Relaxed structures: Au5Cu3Sn8

Biaxial strain was applied to Au5Cu3Sn8 in the (001) plane. Positive strain is tensile. Indices refer to the conventional cell of the ordered crystal (C2/m). On the hexagonal axes of the simpler crystal in which Cu and Au aren't told apart, (001) is of the type {10-11}. The atoms and the rest of the lattice relaxed, so that the only stress is the imposed one.

Au5Cu3Sn8 (C2/m), relaxed in PBE:
{"group": "C2/m", "cell": {"a": 13.157, "b": 4.358, "c": 13.172, "beta": 110.61}, "sites": [["Au", "2b", 0, 0.5, 0], ["Au", "4i", 0.1243, 0, 0.3764], ["Au", "4i", 0.1246, 0.5, 0.863], ["Cu", "2c", 0, 0, 0.5], ["Cu", "4i", 0.2467, 0, 0.2521], ["Sn", "4i", 0.1114, 0, 0.7196], ["Sn", "4i", 0.1116, 0.5, 0.2311], ["Sn", "4i", 0.1395, 0.5, 0.5243], ["Sn", "4i", 0.1473, 0, 0.0222]]}

Au5Cu3Sn8 (C2/m), -1.5% biaxial strain in the (001) plane, relaxed in r2SCAN:
{"group": "C2/m", "cell": {"a": 12.815, "b": 4.229, "c": 13.183, "beta": 109.81}, "sites": [["Au", "2b", 0, 0.5, 0], ["Au", "4i", 0.1245, 0.5, 0.8626], ["Au", "4i", 0.1247, 0, 0.3768], ["Cu", "2c", 0, 0, 0.5], ["Cu", "4i", 0.2469, 0, 0.2527], ["Sn", "4i", 0.1098, 0.5, 0.229], ["Sn", "4i", 0.1098, 0, 0.7169], ["Sn", "4i", 0.1408, 0.5, 0.5262], ["Sn", "4i", 0.1492, 0, 0.0242]]}

Au5Cu3Sn8 (C2/m), -1.5% biaxial strain in the (001) plane, relaxed in PBE:
{"group": "C2/m", "cell": {"a": 12.96, "b": 4.292, "c": 13.334, "beta": 109.7}, "sites": [["Au", "2b", 0, 0.5, 0], ["Au", "4i", 0.1243, 0.5, 0.8625], ["Au", "4i", 0.1245, 0, 0.3766], ["Cu", "2c", 0, 0, 0.5], ["Cu", "4i", 0.2469, 0, 0.2525], ["Sn", "4i", 0.1098, 0, 0.7175], ["Sn", "4i", 0.1098, 0.5, 0.2292], ["Sn", "4i", 0.1409, 0.5, 0.5257], ["Sn", "4i", 0.1491, 0, 0.0237]]}

Au5Cu3Sn8 (C2/m), -0.75% biaxial strain in the (001) plane, relaxed in r2SCAN:
{"group": "C2/m", "cell": {"a": 12.912, "b": 4.261, "c": 13.097, "beta": 110.29}, "sites": [["Au", "2b", 0, 0.5, 0], ["Au", "4i", 0.1245, 0, 0.3766], ["Au", "4i", 0.1248, 0.5, 0.8628], ["Cu", "2c", 0, 0, 0.5], ["Cu", "4i", 0.2469, 0, 0.2526], ["Sn", "4i", 0.1107, 0.5, 0.2299], ["Sn", "4i", 0.1108, 0, 0.7181], ["Sn", "4i", 0.1399, 0.5, 0.5253], ["Sn", "4i", 0.1481, 0, 0.0232]]}

Au5Cu3Sn8 (C2/m), -0.75% biaxial strain in the (001) plane, relaxed in PBE:
{"group": "C2/m", "cell": {"a": 13.058, "b": 4.325, "c": 13.251, "beta": 110.21}, "sites": [["Au", "2b", 0, 0.5, 0], ["Au", "4i", 0.1243, 0.5, 0.8627], ["Au", "4i", 0.1245, 0, 0.3765], ["Cu", "2c", 0, 0, 0.5], ["Cu", "4i", 0.2469, 0, 0.2524], ["Sn", "4i", 0.1105, 0, 0.7185], ["Sn", "4i", 0.1108, 0.5, 0.2301], ["Sn", "4i", 0.14, 0.5, 0.5249], ["Sn", "4i", 0.1481, 0, 0.0229]]}

Au5Cu3Sn8 (C2/m), +0.75% biaxial strain in the (001) plane, relaxed in r2SCAN:
{"group": "C2/m", "cell": {"a": 13.107, "b": 4.325, "c": 12.95, "beta": 111.06}, "sites": [["Au", "2b", 0, 0.5, 0], ["Au", "4i", 0.1241, 0, 0.3763], ["Au", "4i", 0.1253, 0.5, 0.8635], ["Cu", "2c", 0, 0, 0.5], ["Cu", "4i", 0.2468, 0, 0.2523], ["Sn", "4i", 0.1124, 0, 0.7202], ["Sn", "4i", 0.1124, 0.5, 0.2317], ["Sn", "4i", 0.1386, 0.5, 0.524], ["Sn", "4i", 0.1464, 0, 0.0218]]}

Au5Cu3Sn8 (C2/m), +0.75% biaxial strain in the (001) plane, relaxed in PBE:
{"group": "C2/m", "cell": {"a": 13.256, "b": 4.39, "c": 13.097, "beta": 111.0}, "sites": [["Au", "2b", 0, 0.5, 0], ["Au", "4i", 0.1242, 0, 0.3764], ["Au", "4i", 0.1248, 0.5, 0.8633], ["Cu", "2c", 0, 0, 0.5], ["Cu", "4i", 0.2467, 0, 0.252], ["Sn", "4i", 0.112, 0, 0.7206], ["Sn", "4i", 0.1124, 0.5, 0.232], ["Sn", "4i", 0.1387, 0.5, 0.5237], ["Sn", "4i", 0.1465, 0, 0.0215]]}

Au5Cu3Sn8 (C2/m), +1.5% biaxial strain in the (001) plane, relaxed in r2SCAN:
{"group": "C2/m", "cell": {"a": 13.205, "b": 4.357, "c": 12.874, "beta": 111.4}, "sites": [["Au", "2b", 0, 0.5, 0], ["Au", "4i", 0.124, 0, 0.3763], ["Au", "4i", 0.1256, 0.5, 0.8639], ["Cu", "2c", 0, 0, 0.5], ["Cu", "4i", 0.2469, 0, 0.2522], ["Sn", "4i", 0.1131, 0, 0.7213], ["Sn", "4i", 0.1134, 0.5, 0.2326], ["Sn", "4i", 0.1376, 0.5, 0.5232], ["Sn", "4i", 0.1455, 0, 0.0212]]}

Au5Cu3Sn8 (C2/m), +1.5% biaxial strain in the (001) plane, relaxed in PBE:
{"group": "C2/m", "cell": {"a": 13.354, "b": 4.423, "c": 13.018, "beta": 111.36}, "sites": [["Au", "2b", 0, 0.5, 0], ["Au", "4i", 0.1242, 0, 0.3764], ["Au", "4i", 0.1251, 0.5, 0.8637], ["Cu", "2c", 0, 0, 0.5], ["Cu", "4i", 0.2467, 0, 0.2519], ["Sn", "4i", 0.1128, 0, 0.7218], ["Sn", "4i", 0.1134, 0.5, 0.233], ["Sn", "4i", 0.1381, 0.5, 0.5231], ["Sn", "4i", 0.1456, 0, 0.0208]]}

Au5Cu3Sn8 (C2/m), +1.5% biaxial strain in the (001) plane, other dimensions held, relaxed in r2SCAN:
{"group": "C2/m", "cell": {"a": 13.205, "b": 4.357, "c": 13.047, "beta": 110.98}, "sites": [["Au", "2b", 0, 0.5, 0], ["Au", "4i", 0.1241, 0, 0.3762], ["Au", "4i", 0.1257, 0.5, 0.8636], ["Cu", "2c", 0, 0, 0.5], ["Cu", "4i", 0.2469, 0, 0.2526], ["Sn", "4i", 0.1119, 0.5, 0.2316], ["Sn", "4i", 0.1119, 0, 0.7204], ["Sn", "4i", 0.1387, 0.5, 0.5236], ["Sn", "4i", 0.1462, 0, 0.0217]]}

Au5Cu3Sn8 (C2/m), +1.5% biaxial strain in the (001) plane, other dimensions held, relaxed in PBE:
{"group": "C2/m", "cell": {"a": 13.354, "b": 4.423, "c": 13.196, "beta": 110.89}, "sites": [["Au", "2b", 0, 0.5, 0], ["Au", "4i", 0.1242, 0, 0.3764], ["Au", "4i", 0.1253, 0.5, 0.8635], ["Cu", "2c", 0, 0, 0.5], ["Cu", "4i", 0.2468, 0, 0.2522], ["Sn", "4i", 0.1116, 0, 0.7209], ["Sn", "4i", 0.1118, 0.5, 0.2319], ["Sn", "4i", 0.1391, 0.5, 0.5235], ["Sn", "4i", 0.1463, 0, 0.0215]]}
